Relaxed structures: TaNbGa6

In TaNbGa6, one Ga atom in 24 (next to 8 Ga and 4 Ta) was replaced by Zn or Cd. All runs used one cell of 32 atoms, in which the atoms and the lattice relaxed.

TaNbGa6 (P4/mmm), relaxed in PBEsol (GPAW):
{"group": "P4/mmm", "cell": {"a": 3.787, "c": 8.674}, "sites": [["Ga", "1b", 0, 0, 0.5], ["Ga", "1c", 0.5, 0.5, 0], ["Ga", "4i", 0, 0.5, 0.2499], ["Nb", "1d", 0.5, 0.5, 0.5], ["Ta", "1a", 0, 0, 0]]}

Zn substituting for Ga (next to 8 Ga and 4 Ta) in TaNbGa6 (P4/mmm), 1 in 24, relaxed in r2SCAN (VASP):
{"group": "I4/mmm", "cell": {"a": 7.574, "c": 17.372}, "sites": [["Ga", "2a", 0, 0, 0], ["Ga", "4c", 0, 0.5, 0], ["Ga", "8f", 0.25, 0.25, 0.25], ["Ga", "16n", 0, 0.2483, 0.3769], ["Ga", "16n", 0, 0.2503, 0.125], ["Nb", "4d", 0, 0.5, 0.25], ["Nb", "4e", 0, 0, 0.2508], ["Ta", "8h", 0.2479, 0.2479, 0], ["Zn", "2b", 0, 0, 0.5]]}

Zn substituting for Ga (next to 8 Ga and 4 Ta) in TaNbGa6 (P4/mmm), 1 in 24, relaxed in PBEsol (GPAW):
{"group": "I4/mmm", "cell": {"a": 7.568, "c": 17.33}, "sites": [["Ga", "2b", 0, 0, 0.5], ["Ga", "4c", 0, 0.5, 0], ["Ga", "8f", 0.25, 0.25, 0.25], ["Ga", "16n", 0, 0.2483, 0.1233], ["Ga", "16n", 0, 0.2504, 0.3748], ["Nb", "4d", 0, 0.5, 0.25], ["Nb", "4e", 0, 0, 0.2493], ["Ta", "8h", 0.2483, 0.2483, 0.5], ["Zn", "2a", 0, 0, 0]]}

Cd substituting for Ga (next to 8 Ga and 4 Ta) in TaNbGa6 (P4/mmm), 1 in 24, relaxed in r2SCAN (VASP):
{"group": "I4/mmm", "cell": {"a": 7.62, "c": 17.416}, "sites": [["Cd", "2b", 0, 0, 0.5], ["Ga", "2a", 0, 0, 0], ["Ga", "4c", 0, 0.5, 0], ["Ga", "8f", 0.25, 0.25, 0.25], ["Ga", "16n", 0, 0.249, 0.1254], ["Ga", "16n", 0, 0.2517, 0.3759], ["Nb", "4d", 0, 0.5, 0.25], ["Nb", "4e", 0, 0, 0.252], ["Ta", "8h", 0.242, 0.242, 0]]}

Cd substituting for Ga (next to 8 Ga and 4 Ta) in TaNbGa6 (P4/mmm), 1 in 24, relaxed in PBEsol (GPAW):
{"group": "I4/mmm", "cell": {"a": 7.61, "c": 17.368}, "sites": [["Cd", "2b", 0, 0, 0.5], ["Ga", "2a", 0, 0, 0], ["Ga", "4c", 0, 0.5, 0], ["Ga", "8f", 0.25, 0.25, 0.25], ["Ga", "16n", 0, 0.2493, 0.1256], ["Ga", "16n", 0, 0.2512, 0.3758], ["Nb", "4d", 0, 0.5, 0.25], ["Nb", "4e", 0, 0, 0.2518], ["Ta", "8h", 0.2427, 0.2427, 0]]}
